Bi2Ni2Ga2O9 (Pbam)

The starting structure is that of Bi2Ga2Al2O9 (Pbam), with Al replaced by Ni.

VASP relaxed the atoms and the lattice in PBE+U, with PBE PAW potentials (O, Ni_pv, Ga_d, Bi), a 520 eV cutoff, Gaussian smearing of 0.05 eV, U = 6.2 eV on Ni d and 3×3×4 k-points along the computed cell's own vectors. r2SCAN was run once at that geometry, with no U, from the same starting spins. The spins are collinear and spin–orbit coupling is left out, so no moment has an orbital part. An atom's moment is the part within a sphere round it, so the atoms' moments needn't add up to the cell's. In a test, such moments on V to Ni lay typically 0.2 to 0.4 μB from measured ordered moments. In a test, a search of spin orders like the one below ended with antiparallel spins for three in four known antiferromagnets, and with parallel ones for seven in eight ferromagnets.

Computing times, on virtual CPUs of a shared server
Method | k-points | Work | Runs | Total CPU time
PBE+U (VASP) | 3×3×4 | 1 cell of 30 atoms, relaxed | 8 | 5.8 h
r2SCAN (VASP) | 3×3×4 | 1 cell of 30 atoms, fixed geometry | 1 | 92 min
A total includes any relaxation, mostly from another method's geometry, and further runs for band edges, spin states, other properties or references, whose cells and meshes can differ.

A machine-learned potential finds that the relaxed structure, once disturbed, distorts and gains about 10 meV per atom or more. The PBE+U formation energy is against the pure elements, each relaxed by the same method but with no U on Ni. It includes the fitted corrections of Wang et al. (2021) that the Materials Project uses: −0.687 eV for each O and −2.541 eV for each Ni. In a test on known compounds, such values lay typically 0.05 eV per atom from measured enthalpies, and over 0.18 in one case of ten. It doesn't show whether the crystal is stable against other compounds.

Property | Method and value
Net spin moment of the 30-atom cell | PBE+U gives 4.00 μB, r2SCAN gives 4.00 μB
Formation energy | PBE+U gives −1.612 eV/atom
Volume | PBE+U gives 13.30 Å³ per atom

In PBE+U the state given has parallel spins, and a gap at the computed k-points. Its spins started with sizes of 3 μB on Ni. The crystal was first relaxed from a start with parallel spins, and two other patterns of signs were then tried at that geometry. The first state is the one given. The nearest other had antiparallel spins that cancel, and lay 18 meV per atom of Ni above it. An order that wasn't tried may lie lower. The relaxation kept the symmetry of the atoms and their starting spins. Any distortions of under 0.02 Å were then averaged out.

The crystal is orthorhombic, Pbam (No. 55), with a = 7.909 Å, b = 8.545 Å, c = 5.902 Å. These and the sites are of the conventional cell, and the computed one has 30 atoms.

Element | Site | Position | Spin moment in PBE+U (μB) | Spin moment in r2SCAN (μB)
O | 4h | 0.3553, 0.0637, 1/2 | −0.16 | −0.05
O | 8i | 0.1309, 0.2838, 0.2605 | 0.01 | 0.06
O | 4g | 0.3735, 0.0884, 0 | −0.15 | −0.04
O | 2a | 0, 0, 0 | 0.00 | 0.00
Ni | 4f | 0, 1/2, 0.2462 | 1.32 | 0.95
Ga | 4g | 0.1492, 0.1613, 0 | 0.00 | 0.01
Bi | 4h | 0.3324, 0.3239, 1/2 | 0.01 | 0.01